Computed properties of RhAuPb4 (I422)

The starting structure is that of RhPb2 (I4/mcm), with half of the Rh replaced by Au in one ordered arrangement.

How was it computed?
The geometry is from PBEsol (Quantum ESPRESSO, 45 Ry cutoff) under symmetry constraints. Values from the machine-learned potential PET-OMat-S follow a separate relaxation.

Computing times, on virtual CPUs of a shared server
Method | k-points | One run
PBEsol (Quantum ESPRESSO) | 8×8×8 | 96 s on 8 CPUs
PET-OMat-S | n/a | under 1 s on 1 CPU
One run is the wall time to compute the 6-atom cell from scratch, at fixed geometry with those k-points, plus any analysis of its bands, orbitals and charges, which differs between methods.

The density of states is a broadened average over interpolated bands, and can be 20% or more from the value at the Fermi level itself.

Where are the atoms?
The crystal is tetragonal (I422). Its primitive cell in POSCAR format:
RhAuPb4
1.0
-3.4775 3.4775 2.8852
3.4775 -3.4775 2.8852
3.4775 3.4775 -2.8852
Rh Au Pb
1 1 4
Direct
0.5 0.5 0
0 0 0
0.4107 0.5893 0.5
0.5893 0.0893 0.1787
0.0893 0.9107 0.5
0.9107 0.4107 0.8213

What is known of its stability?
At 0 K, PET-OMat-S finds no imaginary vibration in a supercell of 48 atoms.

What does the calculation predict?
Formation energy (eV/atom): PBEsol gives −0.058, PET-OMat-S gives −0.055
Volume per atom (Å³): PBEsol gives 23.26, PET-OMat-S gives 24.68
Bulk modulus (GPa): PET-OMat-S gives 61
Density of states at E_F (states/eV per atom): PBEsol gives 0.51

It has no band gap in PBEsol, and the states at the Fermi level are mainly Pb p and Rh d.